Relaxed structures: CrO2

In CrO2, every Cr atom was replaced by V, Ge or Sn. Each began in the structure of CrO2, and the atoms and the lattice relaxed within its symmetry.

CrO2 (P42/mnm), spin-polarized, not the ground state, relaxed in SOGGA (VASP):
{"group": "P4_2/mnm", "cell": {"a": 4.407, "c": 2.853}, "sites": [["Cr", "2a", 0, 0, 0], ["O", "4f", 0.1956, 0.8044, 0.5]]}

CrO2 (P42/mnm), spin-polarized, not the ground state, relaxed in PBEsol+U (our DFT code):
{"group": "P4_2/mnm", "cell": {"a": 4.475, "c": 2.901}, "sites": [["Cr", "2a", 0, 0, 0], ["O", "4f", 0.1922, 0.8078, 0.5]]}

VO2 (P42/mnm), spin-polarized, relaxed in SOGGA (VASP):
{"group": "P4_2/mnm", "cell": {"a": 4.534, "c": 2.8}, "sites": [["O", "4f", 0.2013, 0.7987, 0.5], ["V", "2a", 0, 0, 0]]}

VO2 (P42/mnm), spin-polarized, relaxed in PBEsol+U (our DFT code):
{"group": "P4_2/mnm", "cell": {"a": 4.537, "c": 2.884}, "sites": [["O", "4f", 0.1968, 0.8032, 0.5], ["V", "2a", 0, 0, 0]]}

GeO2 (P42/mnm), relaxed in PBEsol+U (our DFT code):
{"group": "P4_2/mnm", "cell": {"a": 4.428, "c": 2.884}, "sites": [["Ge", "2a", 0, 0, 0], ["O", "4f", 0.1937, 0.8063, 0.5]]}

SnO2 (P42/mnm), relaxed in PBEsol+U (our DFT code):
{"group": "P4_2/mnm", "cell": {"a": 4.769, "c": 3.212}, "sites": [["O", "4f", 0.1937, 0.8063, 0.5], ["Sn", "2a", 0, 0, 0]]}

VO2 (P42/mnm), held on the lattice of CrO2, spin-polarized, relaxed in r2SCAN (our DFT code):
{"group": "P4_2/mnm", "cell": {"a": 4.445, "c": 2.88}, "sites": [["O", "4f", 0.1997, 0.8003, 0.5], ["V", "2a", 0, 0, 0]]}

VO2 (P42/mnm), held on the lattice of CrO2, spin-polarized, relaxed in PBEsol (Quantum ESPRESSO):
{"group": "P4_2/mnm", "cell": {"a": 4.419, "c": 2.857}, "sites": [["O", "4f", 0.2005, 0.7995, 0.5], ["V", "2a", 0, 0, 0]]}

VO2 (P42/mnm), held on the lattice of CrO2, spin-polarized, relaxed in SOGGA (VASP):
{"group": "P4_2/mnm", "cell": {"a": 4.408, "c": 2.853}, "sites": [["O", "4f", 0.2007, 0.7993, 0.5], ["V", "2a", 0, 0, 0]]}

VO2 (P42/mnm), held on the lattice of CrO2, spin-polarized, relaxed in PBEsol+U (our DFT code):
{"group": "P4_2/mnm", "cell": {"a": 4.475, "c": 2.901}, "sites": [["O", "4f", 0.197, 0.803, 0.5], ["V", "2a", 0, 0, 0]]}
